Relaxed structures from a DFT study of Mn on Si's site in Si2ON2 (Cmc21)

They can include metastable forms and reference structures, such as a clean host or a free molecule. Learned potentials proposed many of the starting structures, and made any amorphous part.

A periodic cell (MnN32O16Si31, net moment 3 μB), relaxed in HSE06:
80
Lattice="8.8846 -5.5009 0 -8.8846 -5.5009 0 0 -5.5009 -9.712" pbc="T T T"
Si -2.914 -12.888 -9.707
Si -1.558 -10.165 -9.701
Si -2.863 -7.416 -9.706
Si 7.236 -10.122 -9.647
O 4.446 -12.6 -9.502
O -4.48 -12.511 -9.499
O 0.021 -9.861 -9.472
O -0.154 -15.18 -9.193
N -2.65 -14.412 -8.951
N 2.554 -14.443 -8.955
N -7.004 -11.741 -8.987
N 1.946 -11.707 -8.973
N 2.525 -8.951 -8.976
N -1.958 -11.67 -8.948
N 6.904 -11.66 -8.94
N -2.472 -8.916 -8.943
Si 1.574 -11.858 -7.299
Si -1.568 -11.823 -7.279
Si -5.993 -9.105 -7.289
Si -2.854 -9.073 -7.272
Si 2.852 -9.088 -7.29
Si 5.972 -9.052 -7.26
Si -1.594 -6.303 -7.274
Si 1.545 -6.335 -7.292
O 0 -12.169 -7.053
O -4.421 -9.417 -7.029
O 4.413 -9.387 -6.973
O -0.024 -6.632 -7.028
N 1.933 -10.341 -6.552
N 2.507 -13.096 -6.544
N -2.504 -13.049 -6.516
N -6.92 -10.345 -6.54
N -1.92 -10.309 -6.518
N 6.91 -10.299 -6.521
N -2.499 -7.559 -6.519
N 2.466 -7.581 -6.544
Si 1.587 -10.198 -4.872
Si -6.005 -7.454 -4.877
Si 2.873 -7.44 -4.878
Si -1.57 -4.653 -4.857
Si 1.58 -4.699 -4.869
Si -1.552 -10.156 -4.845
Si -2.864 -7.411 -4.847
Si 6.022 -7.396 -4.841
O 0.023 -9.854 -4.602
O -4.441 -7.117 -4.607
O 4.441 -7.099 -4.622
O 0.012 -4.362 -4.635
N -1.951 -11.65 -4.075
N 1.93 -11.729 -4.149
N -6.366 -8.968 -4.12
N 2.532 -8.959 -4.132
N -2.461 -8.907 -4.083
N 6.427 -8.897 -4.089
N -1.959 -6.155 -4.093
N 1.938 -6.211 -4.112
Si 2.918 -9.106 -2.462
Si -7.283 -6.372 -2.472
Si -2.85 -9.067 -2.416
Si 1.569 -6.363 -2.44
Si -1.575 -6.317 -2.423
Si 7.333 -6.296 -2.405
Si -2.824 -3.553 -2.421
Si 2.89 -3.623 -2.449
O 0.022 -12.128 -2.185
O -4.419 -9.425 -2.198
O 4.49 -9.365 -2.194
O -0.006 -6.663 -2.194
N 2.054 -10.392 -1.753
N -6.39 -7.622 -1.701
N 2.479 -7.618 -1.686
N 6.426 -7.551 -1.657
N -2.512 -7.549 -1.662
N 1.967 -4.86 -1.685
N -1.921 -4.806 -1.663
N -1.912 -10.288 -1.633
Si 2.879 -7.441 -0.021
Mn -7.431 -4.656 -0.034
Si 1.589 -4.695 -0.014
Si 2.865 -1.939 -0.036

A periodic cell (MnN32O16Si31, charge -1, net moment 4 μB), relaxed in HSE06:
80
Lattice="8.8846 -5.5009 0 -8.8846 -5.5009 0 0 -5.5009 -9.712" pbc="T T T"
Si -2.956 -12.885 -9.697
Si -1.565 -10.161 -9.691
Si -2.858 -7.397 -9.704
O 4.47 -12.504 -9.558
Si 7.241 -10.111 -9.609
O -4.517 -12.508 -9.498
O 0.017 -9.867 -9.465
O -0.2 -15.16 -9.088
N 2.631 -14.392 -8.966
N 1.94 -11.713 -8.981
N 2.565 -9.004 -8.989
N 1.762 -6.361 -8.993
N -1.984 -11.666 -8.944
N 6.916 -11.664 -8.921
N -2.488 -8.91 -8.94
N 6.19 -8.912 -8.946
Si 1.579 -11.87 -7.309
Si -1.57 -11.822 -7.28
Si -5.984 -9.095 -7.332
Si -2.861 -9.069 -7.263
Si 2.848 -9.096 -7.298
Si 5.959 -9.049 -7.252
Si 1.53 -6.352 -7.328
Si -1.586 -6.298 -7.258
O -0.002 -12.165 -7.063
O -4.415 -9.415 -6.987
O 4.407 -9.381 -6.941
O -0.034 -6.615 -6.939
N -6.906 -10.351 -6.572
N 1.934 -10.351 -6.558
N 2.459 -7.591 -6.552
N 2.505 -13.1 -6.541
N -2.499 -13.046 -6.509
N -1.914 -10.305 -6.514
N 6.888 -10.297 -6.509
N -2.499 -7.558 -6.509
Si 1.603 -10.208 -4.875
Si -6.008 -7.468 -4.883
Si 2.874 -7.446 -4.895
Si -1.565 -4.652 -4.856
Si 1.591 -4.71 -4.906
Si -1.541 -10.152 -4.841
Si -2.863 -7.412 -4.839
Si 6.027 -7.389 -4.835
O 0.019 -4.371 -4.652
O 0.035 -9.858 -4.606
O -4.441 -7.134 -4.6
O 4.444 -7.095 -4.631
N 1.933 -11.742 -4.16
N -1.953 -11.64 -4.065
N -6.365 -8.983 -4.13
N 2.551 -8.962 -4.147
N -2.442 -8.903 -4.07
N 6.448 -8.886 -4.083
N 1.94 -6.215 -4.127
N -1.968 -6.149 -4.082
Si 2.925 -9.101 -2.467
Si -7.259 -6.362 -2.473
Si 1.576 -6.368 -2.452
Si 2.885 -3.626 -2.454
Si -2.847 -9.071 -2.402
Si -1.577 -6.32 -2.414
Si 7.353 -6.287 -2.394
Si -2.808 -3.543 -2.416
O 0.037 -12.123 -2.208
O -4.418 -9.438 -2.213
O 4.509 -9.341 -2.206
O -0.006 -6.673 -2.206
N 2.076 -10.388 -1.8
N -6.389 -7.634 -1.706
N 2.504 -7.6 -1.704
N -2.523 -7.547 -1.651
N 1.952 -4.86 -1.696
N -1.917 -4.806 -1.655
N -1.9 -10.283 -1.612
N 6.461 -7.551 -1.648
Mn 1.394 -10.143 -0.08
Si 2.907 -7.436 -0.021
Si 1.591 -4.708 -0.017
Si 2.81 -1.948 -0.016

A periodic cell (MnN32O16Si31, charge -2, net moment 5 μB), relaxed in HSE06:
80
Lattice="8.8846 -5.5009 0 -8.8846 -5.5009 0 0 -5.5009 -9.712" pbc="T T T"
Si -2.981 -12.897 -9.704
Si -1.57 -10.17 -9.691
Si 1.602 -10.227 -9.711
Si -2.841 -7.377 -9.705
O 4.505 -12.414 -9.577
Si 7.218 -10.066 -9.637
O -4.53 -12.48 -9.533
O 0.016 -9.894 -9.459
O -0.308 -14.94 -9.186
N 1.95 -11.738 -8.974
N 2.584 -9.028 -8.981
N 6.071 -8.938 -8.963
N -1.993 -11.68 -8.949
N 6.965 -11.65 -8.938
N -6.058 -8.893 -8.934
N -2.488 -8.905 -8.94
N 1.773 -6.408 -8.939
Si 1.589 -11.889 -7.302
Si -1.559 -11.836 -7.29
Si -5.919 -9.101 -7.309
Si -2.833 -9.065 -7.255
Si 2.837 -9.106 -7.283
Si 5.929 -9.055 -7.263
Si 1.555 -6.355 -7.314
Si -1.559 -6.279 -7.27
O 0.004 -12.191 -7.068
O -4.364 -9.42 -6.88
O 4.391 -9.39 -6.89
O -0.018 -6.572 -6.897
N -6.864 -10.356 -6.554
N -2.506 -13.051 -6.522
N 2.517 -13.111 -6.531
N 1.922 -10.364 -6.549
N -1.875 -10.308 -6.53
N 6.879 -10.289 -6.517
N 2.454 -7.608 -6.528
N -2.472 -7.546 -6.519
Si 1.612 -10.216 -4.855
Si -6.011 -7.478 -4.876
Si -2.858 -7.413 -4.851
Si 2.88 -7.449 -4.886
Si -1.567 -4.653 -4.863
Si 1.6 -4.716 -4.901
Si -1.529 -10.158 -4.849
Si 6.025 -7.394 -4.846
O 0.019 -4.378 -4.666
O 0.04 -9.855 -4.602
O -4.436 -7.143 -4.606
O 4.45 -7.08 -4.633
N 1.918 -11.768 -4.176
N 2.575 -8.963 -4.163
N -1.955 -11.646 -4.083
N -6.375 -8.986 -4.115
N -2.441 -8.908 -4.086
N 6.439 -8.893 -4.086
N -1.967 -6.151 -4.084
N 1.946 -6.218 -4.113
Si 2.887 -9.121 -2.466
Si -7.296 -6.345 -2.477
Si -2.859 -9.077 -2.419
Si 1.591 -6.375 -2.435
Si -1.575 -6.327 -2.413
Si 7.337 -6.304 -2.407
Si -2.836 -3.557 -2.417
Si 2.865 -3.608 -2.438
O 0.005 -12.194 -2.247
O -4.434 -9.418 -2.228
O 4.485 -9.376 -2.211
O -0.001 -6.664 -2.208
N 1.942 -10.344 -1.914
N -6.414 -7.621 -1.696
N -2.521 -7.558 -1.658
N 2.531 -7.596 -1.694
N 6.44 -7.565 -1.656
N 1.951 -4.861 -1.682
N -1.926 -4.812 -1.655
N -1.947 -10.308 -1.636
Mn 1.412 -10.086 -0.02
Si 2.959 -7.446 -0.005
Si 2.791 -1.946 0.001

A periodic cell (MnN32O16Si31, charge -3, net moment 4 μB), relaxed in HSE06:
80
Lattice="8.8846 -5.5009 0 -8.8846 -5.5009 0 0 -5.5009 -9.712" pbc="T T T"
Mn 1.045 -15.601 -9.673
Si 2.861 -12.961 -9.699
Si 7.513 -10.167 -9.665
Si 2.837 -7.425 -9.702
O -4.441 -12.646 -9.533
O 4.429 -12.534 -9.545
O -0.014 -9.862 -9.517
N -2.475 -14.439 -8.983
N -1.964 -11.686 -8.984
N 1.921 -11.692 -8.969
N 6.937 -11.722 -9.044
N 2.529 -8.992 -8.98
N -2.526 -8.934 -9
N 2.534 -14.378 -8.917
N 1.924 -6.319 -8.911
O 8.557 -10.232 -8.243
Si -1.32 -6.114 -7.434
Si 1.576 -11.853 -7.295
Si -1.588 -11.811 -7.31
Si -5.986 -9.079 -7.32
Si 2.88 -9.091 -7.302
Si 6.031 -9.083 -7.315
Si -2.828 -8.985 -7.301
Si 1.608 -6.354 -7.295
O -0.014 -12.127 -7.065
O 4.454 -9.398 -7.087
O -4.393 -9.315 -7.004
O 0.077 -6.761 -6.846
N -1.94 -10.295 -6.567
N -2.389 -7.492 -6.597
N -2.504 -13.057 -6.55
N 2.466 -13.09 -6.514
N -6.826 -10.361 -6.507
N 1.972 -10.344 -6.536
N 6.829 -10.335 -6.475
N 2.543 -7.604 -6.514
Si -2.824 -7.401 -4.953
Si -1.564 -10.164 -4.892
Si 1.599 -10.196 -4.857
Si -6.003 -7.44 -4.872
Si 2.882 -7.448 -4.86
Si 6.022 -7.423 -4.875
Si -1.581 -4.681 -4.87
Si 1.598 -4.694 -4.882
O 0.015 -9.878 -4.66
O -4.417 -7.124 -4.679
O 0.01 -4.379 -4.66
O 4.455 -7.11 -4.602
N -1.956 -11.672 -4.14
N 1.954 -11.717 -4.128
N -6.396 -8.941 -4.103
N -2.468 -8.91 -4.142
N 2.51 -8.943 -4.116
N 6.402 -8.925 -4.107
N -1.954 -6.176 -4.098
N 1.965 -6.196 -4.099
Si -2.851 -9.096 -2.461
Si 2.801 -9.123 -2.412
Si -7.349 -6.317 -2.441
Si -1.581 -6.332 -2.442
Si 1.59 -6.338 -2.432
Si 7.285 -6.321 -2.448
Si -2.911 -3.582 -2.449
Si 2.86 -3.562 -2.433
O -0.039 -12.243 -2.283
O -4.444 -9.361 -2.24
O 4.408 -9.425 -2.217
O 0.001 -6.615 -2.203
N 1.806 -10.306 -1.811
N -1.992 -10.344 -1.704
N -6.42 -7.575 -1.679
N -2.476 -7.585 -1.695
N 2.485 -7.578 -1.68
N 6.349 -7.581 -1.717
N -1.976 -4.825 -1.692
N 1.958 -4.827 -1.682
Si -2.871 -7.461 -0.024
Si -1.599 -4.67 -0.022
Si 1.573 -4.689 -0.008
Si -2.897 -1.907 -0.037

A periodic cell (MnN32O16Si31, charge -4, net moment 5 μB), relaxed in HSE06:
80
Lattice="8.8846 -5.5009 0 -8.8846 -5.5009 0 0 -5.5009 -9.712" pbc="T T T"
Mn 1.08 -15.518 -9.671
Si 2.905 -12.95 -9.703
Si 2.813 -7.397 -9.704
O 4.474 -12.506 -9.564
O -4.449 -12.64 -9.549
O -0.012 -9.888 -9.51
N -2.498 -14.465 -8.965
N -1.971 -11.693 -8.98
N 1.952 -11.685 -8.976
N 6.996 -11.675 -9.011
N 2.521 -8.974 -8.996
N -2.501 -8.918 -8.991
N 1.879 -6.299 -8.956
N 2.596 -14.364 -8.911
O 0 -5.086 -7.749
Si -1.273 -6.189 -7.363
Si 1.325 -6.218 -7.37
Si -1.575 -11.833 -7.311
Si 1.597 -11.839 -7.302
Si -5.968 -9.097 -7.304
Si 5.993 -9.12 -7.308
Si -2.828 -8.999 -7.296
Si 2.83 -9.012 -7.302
O 0.004 -12.15 -7.089
O 4.407 -9.36 -7.068
O -4.378 -9.361 -7.001
O 0.004 -7.119 -6.78
N -2.488 -13.083 -6.556
N -1.92 -10.307 -6.573
N 1.942 -10.315 -6.556
N -2.476 -7.496 -6.593
N 2.492 -7.522 -6.574
N 2.502 -13.073 -6.527
N -6.76 -10.368 -6.465
N 6.769 -10.374 -6.46
Si -1.564 -10.162 -4.897
Si 1.592 -10.165 -4.873
Si -6.02 -7.428 -4.874
Si -2.857 -7.401 -4.947
Si 2.861 -7.404 -4.941
Si 6.012 -7.428 -4.892
Si -1.597 -4.688 -4.876
Si 1.602 -4.69 -4.887
O -0.002 -4.401 -4.677
O 0.006 -9.864 -4.635
O -4.438 -7.123 -4.627
O 4.449 -7.097 -4.641
N -1.956 -11.678 -4.16
N 1.931 -11.701 -4.163
N -2.49 -8.916 -4.152
N 2.52 -8.906 -4.16
N -6.432 -8.916 -4.097
N 6.415 -8.916 -4.1
N -1.969 -6.183 -4.089
N 1.968 -6.181 -4.092
Si -2.885 -9.095 -2.479
Si 2.828 -9.092 -2.461
Si -7.329 -6.284 -2.461
Si 7.289 -6.326 -2.473
Si -1.581 -6.345 -2.436
Si 1.596 -6.334 -2.435
Si -2.883 -3.572 -2.44
Si 2.83 -3.541 -2.436
O -0.028 -12.192 -2.3
O -4.473 -9.349 -2.255
O 4.433 -9.385 -2.237
O 0.003 -6.622 -2.204
N 1.871 -10.286 -1.871
N -2.062 -10.369 -1.745
N -6.424 -7.554 -1.693
N -2.472 -7.604 -1.686
N 2.511 -7.561 -1.685
N 6.401 -7.585 -1.697
N -1.974 -4.835 -1.684
N 1.941 -4.815 -1.686
Si -1.365 -10.132 -0.074
Si -2.882 -7.478 -0.008
Si -1.598 -4.674 -0.013
Si 1.582 -4.682 -0.007
Si -2.837 -1.864 -0.011

A periodic cell (MnN32O16Si31, charge +3), relaxed in HSE06:
80
Lattice="8.8846 -5.5009 0 -8.8846 -5.5009 0 0 -5.5009 -9.712" pbc="T T T"
O -0.012 -15.427 -9.533
O -4.436 -12.583 -9.463
O 0.002 -9.85 -9.462
O 4.428 -12.739 -9.434
N 1.944 -11.686 -8.954
N 6.87 -11.676 -8.961
N -6.86 -11.624 -8.956
N 2.477 -8.931 -8.954
N 2.456 -14.463 -8.947
N -2.481 -14.415 -8.945
N -1.935 -11.681 -8.944
N -2.46 -8.942 -8.95
Si -1.565 -11.833 -7.271
Si 1.562 -11.82 -7.268
Si -2.826 -9.091 -7.285
Si 2.877 -9.086 -7.275
Si 6.021 -9.068 -7.266
Si -1.619 -6.323 -7.291
Si -5.972 -9.08 -7.181
O -0.009 -6.627 -7.198
Si 1.548 -6.319 -7.193
O -4.425 -9.434 -7.121
O 4.442 -9.38 -7.061
O 0.01 -12.167 -7.043
N -2.489 -13.071 -6.519
N 2.509 -13.061 -6.528
N -6.944 -10.306 -6.514
N -1.934 -10.328 -6.516
N 1.951 -10.317 -6.519
N 6.931 -10.325 -6.529
N -2.489 -7.58 -6.527
N 2.487 -7.562 -6.534
Si 1.549 -10.155 -4.858
Si -2.856 -7.417 -4.854
Si 2.882 -7.39 -4.857
Si 6.018 -7.422 -4.854
Si -1.588 -4.671 -4.855
Si -1.578 -10.171 -4.847
Si -5.984 -7.401 -4.848
Si 1.542 -4.643 -4.83
O -0.004 -9.85 -4.582
O -4.43 -7.087 -4.611
O 4.441 -7.098 -4.607
O -0.016 -4.328 -4.62
N -1.949 -11.682 -4.096
N 1.96 -11.659 -4.08
N -6.403 -8.904 -4.101
N -2.503 -8.927 -4.102
N 2.484 -8.913 -4.102
N 6.374 -8.934 -4.098
N -1.935 -6.18 -4.102
N 1.939 -6.162 -4.111
Si 2.966 -8.986 -2.486
Si -7.368 -6.436 -2.473
Si 1.537 -6.315 -2.452
Si -2.882 -9.054 -2.442
Si -1.572 -6.333 -2.433
Si 7.263 -6.321 -2.433
Si -2.837 -3.596 -2.43
Si 2.877 -3.608 -2.449
O -4.451 -9.375 -2.166
O 4.456 -9.432 -2.154
O -0.003 -6.675 -2.175
O -0.027 -12.073 -2.135
N -1.991 -10.316 -1.677
N -6.417 -7.585 -1.671
N -2.498 -7.565 -1.668
N 2.495 -7.56 -1.688
N 6.378 -7.58 -1.672
N -1.931 -4.829 -1.669
N 1.948 -4.828 -1.676
N 2.035 -10.341 -1.602
Si -2.837 -7.403 0
Si 2.876 -7.339 -0.046
Mn -7.27 -4.692 -0.013
Si -1.562 -4.686 0
Si 1.544 -4.673 -0.015
Si 7.192 -4.691 -0.018
Si -2.857 -1.97 -0.002
Si 2.948 -2.016 -0.047

A periodic cell (MnN32O16Si31, charge +3), relaxed in HSE06:
80
Lattice="8.8846 -5.5009 0 -8.8846 -5.5009 0 0 -5.5009 -9.712" pbc="T T T"
Si -1.56 -10.183 -9.711
Mn -7.315 -10.143 -9.665
O -0.057 -15.313 -9.474
O -4.436 -12.586 -9.471
O 4.457 -12.631 -9.478
O 0.002 -9.855 -9.467
N -2.517 -14.426 -8.951
N -6.892 -11.665 -8.962
N 1.952 -11.683 -8.961
N 6.915 -11.686 -8.962
N -2.478 -8.943 -8.953
N 2.48 -8.92 -8.959
N 2.535 -14.418 -8.942
N -1.941 -11.687 -8.949
Si -1.552 -11.84 -7.282
Si 1.579 -11.822 -7.283
Si -2.856 -9.087 -7.286
Si 2.86 -9.077 -7.283
Si 5.995 -9.082 -7.279
Si -1.589 -6.329 -7.292
Si -5.989 -9.08 -7.213
Si 1.554 -6.323 -7.24
O -4.43 -9.422 -7.062
O -0.01 -6.64 -7.104
O 0.014 -12.151 -7.037
O 4.428 -9.379 -7.04
N -2.479 -13.078 -6.521
N 2.501 -13.065 -6.526
N -6.947 -10.312 -6.525
N -1.947 -10.333 -6.522
N 1.949 -10.32 -6.524
N 6.918 -10.326 -6.528
N -2.489 -7.578 -6.53
N 2.481 -7.564 -6.533
Si -1.563 -10.178 -4.851
Si 1.567 -10.167 -4.862
Si -6.002 -7.416 -4.854
Si -2.874 -7.424 -4.862
Si 2.866 -7.402 -4.865
Si 6.006 -7.426 -4.851
Si -1.578 -4.672 -4.859
Si 1.554 -4.66 -4.845
O 0.002 -9.863 -4.594
O -4.436 -7.107 -4.609
O 4.437 -7.116 -4.614
O -0.014 -4.353 -4.617
N -1.955 -11.686 -4.099
N 1.959 -11.671 -4.093
N -6.409 -8.916 -4.102
N -2.487 -8.932 -4.103
N 2.477 -8.916 -4.097
N 6.385 -8.939 -4.098
N -1.955 -6.185 -4.1
N 1.952 -6.166 -4.105
Si 2.938 -9.002 -2.471
Si -7.34 -6.421 -2.469
Si -2.882 -9.075 -2.433
Si -1.568 -6.34 -2.425
Si 1.553 -6.312 -2.444
Si 7.285 -6.329 -2.429
Si -2.851 -3.597 -2.424
Si 2.876 -3.6 -2.446
O -0.011 -12.082 -2.156
O -4.445 -9.394 -2.19
O 4.45 -9.423 -2.168
O -0.002 -6.662 -2.194
N -1.981 -10.327 -1.675
N -6.391 -7.578 -1.679
N -2.488 -7.578 -1.669
N 2.482 -7.568 -1.677
N 6.399 -7.588 -1.675
N -1.946 -4.836 -1.668
N 1.951 -4.822 -1.673
N 2.034 -10.358 -1.639
Si -2.864 -7.413 -0.001
Si 2.898 -7.359 -0.029
Si 1.561 -4.669 -0.007
Si 7.214 -4.682 -0.007
Si 2.917 -1.965 -0.027
Si -2.855 -1.944 -0.006

A periodic cell (MnN32O16Si31, charge +3), relaxed in DD-RSH-CAM:
80
Lattice="8.8846 -5.5009 0 -8.8846 -5.5009 0 0 -5.5009 -9.712" pbc="T T T"
Si -2.864 -12.927 -9.71
Mn -7.323 -10.154 -9.696
Si -1.561 -10.19 -9.709
Si 1.579 -10.185 -9.711
O -0.065 -15.366 -9.546
O -4.436 -12.661 -9.517
O 4.457 -12.714 -9.511
O 0.008 -9.944 -9.507
N -2.486 -14.421 -8.936
N 2.496 -14.421 -8.929
N -6.862 -11.658 -8.95
N -1.984 -11.677 -8.938
N 2.001 -11.675 -8.936
N 6.876 -11.673 -8.943
N -2.43 -8.928 -8.938
N 2.447 -8.915 -8.939
Si -1.563 -11.825 -7.279
Si 1.582 -11.816 -7.276
Si -2.85 -9.074 -7.28
Si 2.858 -9.066 -7.277
Si 6 -9.067 -7.274
Si -1.587 -6.316 -7.287
Si 1.568 -6.316 -7.256
Si -5.995 -9.072 -7.234
O 0.009 -12.076 -7.083
O -4.426 -9.333 -7.093
O 4.43 -9.303 -7.066
O -0.005 -6.551 -7.134
N -2.445 -13.081 -6.511
N 2.457 -13.077 -6.51
N -6.893 -10.328 -6.51
N -1.982 -10.335 -6.509
N 1.992 -10.328 -6.508
N 6.881 -10.33 -6.513
N -2.443 -7.581 -6.512
N 2.44 -7.577 -6.509
Si 1.576 -10.182 -4.85
Si -2.869 -7.435 -4.856
Si 2.864 -7.427 -4.85
Si 6.013 -7.433 -4.852
Si -1.58 -4.683 -4.854
Si -1.567 -10.187 -4.85
Si -6.016 -7.43 -4.847
Si 1.569 -4.68 -4.848
O -4.441 -7.194 -4.651
O 4.44 -7.187 -4.656
O -0.006 -4.443 -4.662
O 0.003 -9.936 -4.643
N -1.992 -11.678 -4.086
N 1.996 -11.67 -4.074
N -6.446 -8.919 -4.084
N -2.448 -8.926 -4.087
N 2.446 -8.921 -4.079
N 6.431 -8.927 -4.083
N -1.996 -6.176 -4.084
N 1.992 -6.168 -4.082
Si -2.881 -9.066 -2.433
Si 2.893 -9.043 -2.436
Si -7.322 -6.359 -2.433
Si -1.569 -6.325 -2.426
Si 1.573 -6.318 -2.425
Si 7.298 -6.322 -2.426
Si -2.861 -3.578 -2.423
Si 2.859 -3.576 -2.43
O -0.008 -12.03 -2.209
O -4.451 -9.303 -2.232
O 4.448 -9.331 -2.214
O 0.002 -6.577 -2.228
N -2.03 -10.337 -1.662
N -6.441 -7.588 -1.656
N -2.446 -7.583 -1.657
N 2.451 -7.581 -1.654
N 6.441 -7.589 -1.66
N -1.987 -4.836 -1.655
N 1.997 -4.835 -1.655
N 2.026 -10.35 -1.635
Si 2.889 -7.396 -0.015
Si 7.228 -4.683 -0.004
Si 2.897 -1.956 -0.018
Si -2.853 -1.945 -0.002

A periodic cell (MnN32O16Si31, charge +1, net moment 2 μB), relaxed in DD-RSH-CAM:
80
Lattice="8.8846 -5.5009 0 -8.8846 -5.5009 0 0 -5.5009 -9.712" pbc="T T T"
Si -1.574 -10.19 -9.706
Si 7.214 -10.182 -9.709
Mn -7.345 -10.14 -9.703
O -0.086 -15.317 -9.468
O 4.46 -12.665 -9.519
O -4.444 -12.641 -9.521
O 0.002 -9.923 -9.502
N -2.52 -14.424 -8.94
N 2.547 -14.414 -8.932
N -6.911 -11.695 -8.949
N -1.978 -11.68 -8.941
N 1.983 -11.675 -8.941
N 6.892 -11.676 -8.944
N -2.456 -8.931 -8.939
N 2.455 -8.915 -8.945
Si -1.571 -11.828 -7.28
Si 1.577 -11.823 -7.276
Si -2.838 -9.077 -7.274
Si 2.856 -9.07 -7.277
Si 6.001 -9.064 -7.268
Si -1.593 -6.311 -7.281
Si -5.98 -9.08 -7.231
Si 1.562 -6.319 -7.248
O 0.006 -12.101 -7.084
O -4.417 -9.35 -7.061
O 4.426 -9.325 -7.063
O -0.009 -6.568 -7.104
N -2.465 -13.077 -6.512
N 2.474 -13.081 -6.515
N -6.901 -10.328 -6.514
N -1.957 -10.333 -6.512
N 1.973 -10.329 -6.514
N 6.892 -10.326 -6.515
N -2.454 -7.579 -6.516
N 2.451 -7.576 -6.513
Si 1.574 -10.182 -4.853
Si -2.857 -7.433 -4.855
Si 2.869 -7.425 -4.852
Si 6.022 -7.431 -4.851
Si -1.583 -4.681 -4.855
Si -1.572 -10.183 -4.848
Si -6.006 -7.429 -4.85
Si 1.569 -4.679 -4.847
O -0.003 -4.422 -4.661
O 0.004 -9.926 -4.629
O -4.435 -7.173 -4.649
O 4.442 -7.174 -4.647
N -1.98 -11.676 -4.085
N 1.985 -11.675 -4.081
N -6.426 -8.923 -4.094
N -2.46 -8.924 -4.087
N 2.464 -8.923 -4.087
N 6.427 -8.923 -4.086
N -1.979 -6.174 -4.089
N 1.979 -6.172 -4.087
Si -2.872 -9.066 -2.433
Si 2.909 -9.042 -2.444
Si -7.321 -6.371 -2.44
Si -1.579 -6.325 -2.428
Si 1.565 -6.324 -2.431
Si 7.295 -6.319 -2.426
Si -2.839 -3.575 -2.426
Si 2.866 -3.592 -2.439
O -0.006 -12.053 -2.204
O -4.447 -9.33 -2.226
O 4.463 -9.324 -2.214
O -0.003 -6.594 -2.223
N 2.031 -10.356 -1.687
N -2.011 -10.336 -1.657
N -6.434 -7.604 -1.666
N -2.466 -7.579 -1.661
N 2.456 -7.585 -1.657
N 6.441 -7.588 -1.656
N -1.972 -4.835 -1.655
N 1.982 -4.839 -1.659
Si -2.865 -7.423 -0.002
Si 2.893 -7.383 -0.018
Si 1.57 -4.682 0
Si 2.893 -1.958 -0.027
Si -2.849 -1.947 0

A periodic cell (MnN32O16Si31, net moment 3 μB), relaxed in DD-RSH-CAM:
80
Lattice="8.8846 -5.5009 0 -8.8846 -5.5009 0 0 -5.5009 -9.712" pbc="T T T"
Si -2.909 -12.897 -9.705
Si -1.564 -10.176 -9.699
Si -2.856 -7.431 -9.705
Si 7.205 -10.138 -9.64
O 4.451 -12.67 -9.541
O -4.479 -12.581 -9.537
O 0.018 -9.933 -9.509
O -0.178 -15.262 -9.231
N -6.977 -11.748 -8.961
N 1.983 -11.699 -8.959
N 2.485 -8.941 -8.962
N -2.629 -14.403 -8.933
N 2.535 -14.427 -8.936
N -1.992 -11.663 -8.934
N 6.855 -11.66 -8.921
N -2.438 -8.913 -8.928
Si -1.573 -11.816 -7.276
Si 1.58 -11.848 -7.296
Si -5.992 -9.095 -7.28
Si -2.845 -9.065 -7.267
Si 2.844 -9.077 -7.286
Si 5.973 -9.044 -7.253
Si -1.602 -6.294 -7.27
Si 1.545 -6.328 -7.276
O 0.001 -12.098 -7.091
O -4.417 -9.347 -7.061
O -0.028 -6.564 -7.058
O 4.409 -9.315 -7.007
N -2.468 -13.057 -6.501
N 2.474 -13.102 -6.53
N -6.886 -10.35 -6.526
N -1.954 -10.318 -6.502
N 1.968 -10.348 -6.538
N 6.873 -10.307 -6.505
N -2.461 -7.568 -6.503
N 2.43 -7.589 -6.526
Si 1.591 -10.205 -4.87
Si -6.008 -7.461 -4.874
Si 2.872 -7.445 -4.873
Si -1.576 -4.665 -4.853
Si 1.583 -4.706 -4.865
Si -1.559 -10.167 -4.84
Si -2.856 -7.423 -4.843
Si 6.03 -7.406 -4.838
O 4.446 -7.167 -4.659
O 0.009 -4.434 -4.672
O 0.021 -9.925 -4.641
O -4.437 -7.19 -4.645
N 1.969 -11.718 -4.136
N -1.982 -11.646 -4.06
N -6.404 -8.958 -4.107
N -2.428 -8.903 -4.067
N 2.499 -8.949 -4.122
N 6.465 -8.891 -4.076
N -1.992 -6.151 -4.078
N 1.976 -6.201 -4.098
Si 2.92 -9.092 -2.466
Si -7.272 -6.354 -2.47
Si -2.85 -9.058 -2.411
Si 1.577 -6.353 -2.437
Si -1.578 -6.309 -2.42
Si 7.332 -6.289 -2.401
Si 2.881 -3.61 -2.446
Si -2.815 -3.544 -2.419
O 0.029 -12.048 -2.219
O -4.425 -9.351 -2.234
O 4.495 -9.288 -2.237
O -0.002 -6.591 -2.231
N 2.105 -10.394 -1.746
N -6.429 -7.626 -1.687
N 2.45 -7.624 -1.673
N 2.001 -4.865 -1.671
N -1.96 -10.302 -1.621
N -2.477 -7.556 -1.649
N 6.467 -7.561 -1.643
N -1.955 -4.814 -1.65
Si 2.88 -7.444 -0.02
Mn -7.422 -4.663 -0.04
Si 1.592 -4.704 -0.011
Si 2.861 -1.949 -0.034
